Relaxed structures: MoRe

In MoRe at 16 GPa, every Mo atom was replaced by Cr or W. Each began in the structure of MoRe, and the atoms and the lattice relaxed at 16 GPa within its symmetry.

CrRe (Pm-3m), at 16 GPa, relaxed in PBE (VASP):
{"group": "Pm-3m", "cell": {"a": 2.939}, "sites": [["Cr", "1b", 0.5, 0.5, 0.5], ["Re", "1a", 0, 0, 0]]}

WRe (Pm-3m), at 16 GPa, relaxed in PBE (VASP):
{"group": "Pm-3m", "cell": {"a": 3.103}, "sites": [["Re", "1a", 0, 0, 0], ["W", "1b", 0.5, 0.5, 0.5]]}
